Computed properties of Mg3V2Se8 (R-3m)

This crystal was derived from Ca3V2O8 (R-3m) by replacing Ca by Mg, then replacing O by Se.

VASP relaxed the cell in HSE06, with PBE PAW potentials (Mg, V_sv, Se), a 520 eV cutoff, Gaussian smearing of 0.02 eV, 25% exact exchange screened at 0.2 1/Å, and energies, forces and stresses corrected to twice the k-points along each axis by r2SCAN's change. A copy was also relaxed with r2SCAN (VASP) and the machine-learned potential PET-OMAD-S.

Computing times, on virtual CPUs of a shared Intel Xeon server
Method | k-points | One run
HSE06 (VASP) | 2×2×2 | not given
r2SCAN (VASP) | 5×5×5 | not given
LAK (VASP) | 5×5×5 | not given
TASK (GPAW) | 5×5×5 | 14 min on 4 CPUs
PET-OMAD-S | n/a | under 1 s on 1 CPU
PBEsol+DMFT (w2dynamics) | 6×6×6 | not given
One run is the wall time to compute the 13-atom cell from scratch, at fixed geometry with those k-points, plus any analysis of its bands, orbitals and charges, which differs between methods. Semilocal runs correct the energies, forces and stresses of HSE06 (VASP) for a coarse k-mesh, and a single run's time leaves them out. DMFT's k-points and times are for primitive cells, which can have fewer atoms, and one run covers its bands and all the iterations of its loop.

A machine-learned potential finds that this structure, once disturbed, distorts and gains at least 118 meV per atom. The HSE06 k-mesh is coarse, which can put its gap about 0.05 eV off.

Trigonal, R-3m (No. 166, hexagonal axes), with a = 7.352 Å, c = 20.907 Å
Se 6c (0, 0, 0.2869), 18h (0.1610, 0.3220, 0.0874)
Mg 3a (0, 0, 0), 6c (0, 0, 0.1650)
V 6c (0, 0, 0.3900)

V has 4 Se at 2.16 to 2.29 Å.

Property | Method and value
Band gap (eV) | HSE06 gives 0.84, r2SCAN gives 0.51
Formation energy (eV/atom) | HSE06 gives −0.680, r2SCAN gives −0.749
Volume per atom (Å³) | HSE06 gives 25.10, r2SCAN gives 25.35, PET-OMAD-S gives 24.66
Harmonic-mean hole mass (m_e) | r2SCAN gives 0.44

In HSE06 the gap is indirect; the valence edge is mainly Se p; the conduction edge is mainly V d. Local-orbital WC in the program GPAW disagrees on the band gap, giving 0.18 eV. PBEsol in the program Quantum ESPRESSO disagrees on the band gap, giving 0.20 eV. Hartree-Fock in the program VASP has no result, as it failed a test of convergence. Dynamical mean-field theory (PBEsol+DMFT in w2dynamics; U = 4.9 eV and J = 0.64 eV on V d; a static U of 3 eV on Se p) describes the paramagnet at 600 K. Such results depend on U and J, and a gap is typically 0.6 eV off. The paramagnet is an insulator, whose states are 7% V d just below the gap and 65% just above. It has a gap of about 0.4 eV and no large unscreened d moment.

At 0 K, PET-OMAD-S finds it unstable, with imaginary vibration at the zone centre (down to 51i cm⁻¹).